Tetragonal Ti4CoCuAl4 from first principles

This crystal was derived from Ti2CoAl2 (Imm2; itself made from Al by substitution) by making a 2 + 2 superlattice of Co and Cu (001) planes.

How was it computed?
The geometry is from r2SCAN (VASP, 500 eV cutoff) under symmetry constraints. Single-point runs followed with the hybrid HSE06 (VASP). Values from PBEsol (Quantum ESPRESSO) follow a separate relaxation.

Computing times, on virtual CPUs of a shared Intel Xeon server
Method | k-points | One run
r2SCAN (VASP) | 11×11×1 | not given
PBEsol (Quantum ESPRESSO) | 11×11×1 | 5 min on 8 CPUs
HSE06 (VASP) | 10×10×1 | not given
One run is the wall time to compute the 20-atom cell from scratch, at fixed geometry with those k-points, plus any analysis of its bands, orbitals and charges, which differs between methods. HSE06 (VASP) takes its exact exchange from every second k-point along each axis.

The properties listed below are for a state with no moment on Co. HSE06 tends to make a metal's bands too wide and its moments too large, so a GGA is often nearer to measurement. The density of states is a broadened average over interpolated bands, and can be 20% or more from the value at the Fermi level itself.

What does the calculation predict?
Formation energy (eV/atom): r2SCAN gives −0.407, PBEsol gives −0.403
Volume per atom (Å³): r2SCAN gives 14.70, PBEsol gives 14.46
Density of states within 0.4 eV of E_F (states/eV per atom): r2SCAN gives 0.71, HSE06 gives 0.44, PBEsol gives 0.77

It has no band gap in r2SCAN, and the states at the Fermi level are mainly Ti d. It has none in HSE06 either. The force field EAM disagrees on the volume per atom, giving 16.11 Å³.

What is known of its stability?
At 0 K, the machine-learned potential MACE-MPA-0 finds no imaginary vibration in a supercell of 80 atoms.

Where are the atoms?
The crystal is tetragonal (P4mm). Its primitive cell in fractional coordinates:
a, b, c = 2.819, 2.819, 36.997 Å; α, β, γ = 90°, 90°, 90°
Al 0.5 0.5 0.2485
Al 0.5 0.5 0.748
Al 0 0 0.5015
Al 0 0 0.9949
Al 0 0 0.1037
Al 0 0 0.6106
Al 0.5 0.5 0.3566
Al 0.5 0.5 0.8577
Ti 0 0 0.1953
Ti 0 0 0.6922
Ti 0.5 0.5 0.4479
Ti 0.5 0.5 0.9393
Ti 0.5 0.5 0.0506
Ti 0.5 0.5 0.5561
Ti 0 0 0.3033
Ti 0 0 0.8034
Cu 0.5 0.5 0.1456
Cu 0 0 0.3985
Co 0.5 0.5 0.6496
Co 0 0 0.8968